Relaxed structures: Ge11Si4C

One point defect at a time was put into Ge11Si4C: Si vacancy (site 1 of 4); Ge vacancy (site 7 of 11). The perfect cell has 32 atoms. Its lattice was held, and the atoms relaxed.

Ge11Si4C (Pm), relaxed in PBE (GPAW):
{"group": "Pm", "cell": {"a": 6.806, "b": 3.933, "c": 13.005, "beta": 99.97}, "sites": [["C", "1a", 0.1954, 0, 0.5716], ["Ge", "1a", 0.4329, 0, 0.3218], ["Ge", "1a", 0.4704, 0, 0.5158], ["Ge", "1a", 0.6911, 0, 0.0604], ["Ge", "1a", 0.7529, 0, 0.2584], ["Ge", "1a", 0.9429, 0, 0.8031], ["Ge", "1b", 0.0359, 0.5, 0.5201], ["Ge", "1b", 0.181, 0.5, 0.0576], ["Ge", "1b", 0.25, 0.5, 0.2484], ["Ge", "1b", 0.4258, 0.5, 0.7965], ["Ge", "1b", 0.4943, 0.5, 0.991], ["Ge", "1b", 0.9498, 0.5, 0.3251], ["Si", "1a", 0.0001, 0, 0.9925], ["Si", "1a", 0.2434, 0, 0.7223], ["Si", "1b", 0.6851, 0.5, 0.5675], ["Si", "1b", 0.7491, 0.5, 0.7479]]}

A neutral Si vacancy (site 1 of 4) in Ge11Si4C (Pm), 32-atom cell, relaxed in PBE (GPAW):
31
Lattice="-6.806 3.9333 -0.0044 6.806 3.9333 0.0044 2.2604 -3.9333 -12.8068" pbc="T T T"
Ge -1.083 -1.951 -12.707
Si 2.248 0 -12.712
Ge -1.083 1.951 -12.707
Ge 2.109 3.933 -10.489
Ge 2.194 0 -10.285
Ge -1.132 1.962 -10.214
Ge 5.674 1.972 -10.209
Si 3.347 -2.013 -9.656
Si 3.347 2.013 -9.656
Si -0.043 0 -9.261
Si -0.056 3.933 -9.281
C -0.055 0 -7.327
Si -3.406 1.943 -7.318
Si 3.4 1.99 -7.314
C -0.049 3.933 -7.342
Ge 0.922 1.975 -6.664
Ge 7.728 1.958 -6.66
Ge -2.045 0 -6.609
Ge -2.051 3.933 -6.625
Ge 1.086 1.966 -4.158
Ge 1.086 5.901 -4.158
Ge -2.177 3.933 -4.073
Ge 4.601 3.933 -4.1
Ge 2.282 0 -3.3
Ge 2.276 3.933 -3.286
Ge -1.107 1.939 -3.096
Ge -1.107 5.928 -3.096
Ge -4.675 3.933 -0.765
Ge 2.26 3.933 -0.737
Ge -0.96 1.806 -0.606
Ge -0.96 6.061 -0.606

A neutral Ge vacancy (site 7 of 11) in Ge11Si4C (Pm), 32-atom cell, relaxed in PBE (GPAW):
31
Lattice="-6.806 3.9333 -0.0044 6.806 3.9333 0.0044 2.2604 -3.9333 -12.8068" pbc="T T T"
Si 2.259 3.933 -12.677
Ge -0.881 -1.611 -12.628
Ge -0.881 1.611 -12.628
Si 1.508 0 -12.529
Ge 2.207 3.933 -10.268
Ge 2.151 0 -10.226
Ge -1.074 1.93 -10.174
Ge 5.732 2.003 -10.169
Si 3.405 -1.96 -9.618
Si 3.405 1.96 -9.618
Si -0.024 3.933 -9.267
Si -0.026 0 -9.121
Si -3.379 1.967 -7.303
Si 3.427 1.967 -7.298
C -0.039 3.933 -7.339
C -0.046 0 -7.225
Ge -2.053 0 -6.591
Ge 0.944 1.979 -6.634
Ge 7.75 1.955 -6.63
Ge -2.039 3.933 -6.626
Ge 1.176 2.112 -4.156
Ge 1.176 5.755 -4.156
Ge -2.218 3.933 -4.136
Ge 4.424 3.933 -4.127
Ge 2.224 0 -3.461
Ge -1.105 1.921 -3.353
Ge 5.7 2.012 -3.348
Ge 2.28 3.933 -2.873
Ge -0.991 1.898 -0.918
Ge -4.638 3.933 -0.933
Ge -0.991 5.969 -0.918
